Relaxed structures: MoVS2Te2

A uniaxial stress strained MoVS2Te2 along [1-100]. Positive strain is tensile. The atoms and the rest of the lattice relaxed, so that the only stress is the imposed one.

MoVS2Te2 (P3m1), -1.5% uniaxial strain along [1-100], spin-polarized, relaxed in PBE+D3(BJ):
{"group": "Cm", "cell": {"a": 5.68, "b": 3.341, "c": 12.783, "beta": 90.08}, "sites": [["Mo", "2a", 0.1662, 0.5, 0.223], ["S", "2a", 0.0007, 0, 0.1077], ["S", "2a", 0.1657, 0.5, 0.8838], ["Te", "2a", 0.0014, 0, 0.3735], ["Te", "2a", 0.1654, 0.5, 0.632], ["V", "2a", 0.0006, 0, 0.78]]}

MoVS2Te2 (P3m1), -0.75% uniaxial strain along [1-100], spin-polarized, relaxed in PBE+D3(BJ):
{"group": "Cm", "cell": {"a": 5.723, "b": 3.335, "c": 12.768, "beta": 90.04}, "sites": [["Mo", "2a", 0.1665, 0.5, 0.2231], ["S", "2a", 0.0003, 0, 0.1079], ["S", "2a", 0.1662, 0.5, 0.8836], ["Te", "2a", 0.0007, 0, 0.3734], ["Te", "2a", 0.1661, 0.5, 0.632], ["V", "2a", 0.0003, 0, 0.78]]}

MoVS2Te2 (P3m1), +0.75% uniaxial strain along [1-100], spin-polarized, relaxed in PBE+D3(BJ):
{"group": "Cm", "cell": {"a": 5.809, "b": 3.324, "c": 12.741, "beta": 90.04}, "sites": [["Mo", "2a", 0.3331, 0, 0.2232], ["S", "2a", 0.0003, 0, 0.1083], ["S", "2a", 0.3329, 0, 0.8832], ["Te", "2a", 0.0007, 0, 0.3732], ["Te", "2a", 0.3327, 0, 0.6321], ["V", "2a", 0.0003, 0, 0.7799]]}

MoVS2Te2 (P3m1), +1.5% uniaxial strain along [1-100], spin-polarized, relaxed in PBE+D3(BJ):
{"group": "Cm", "cell": {"a": 5.853, "b": 3.318, "c": 12.723, "beta": 90.07}, "sites": [["Mo", "2a", 0.333, 0, 0.2232], ["S", "2a", 0.0007, 0, 0.1084], ["S", "2a", 0.3324, 0, 0.8832], ["Te", "2a", 0.0013, 0, 0.373], ["Te", "2a", 0.3321, 0, 0.6322], ["V", "2a", 0.0004, 0, 0.78]]}

MoVS2Te2 (P3m1), +1.5% uniaxial strain along [1-100], other dimensions held, spin-polarized, relaxed in PBE+D3(BJ):
{"group": "Cm", "cell": {"a": 5.853, "b": 3.329, "c": 12.747, "beta": 90.0}, "sites": [["Mo", "2a", 0.3334, 0, 0.7768], ["S", "2a", 0.0012, 0, 0.8913], ["S", "2a", 0.332, 0, 0.1171], ["Te", "2a", 0.0012, 0, 0.6274], ["Te", "2a", 0.3323, 0, 0.3674], ["V", "2a", 0.5, 0.5, 0.2199]]}
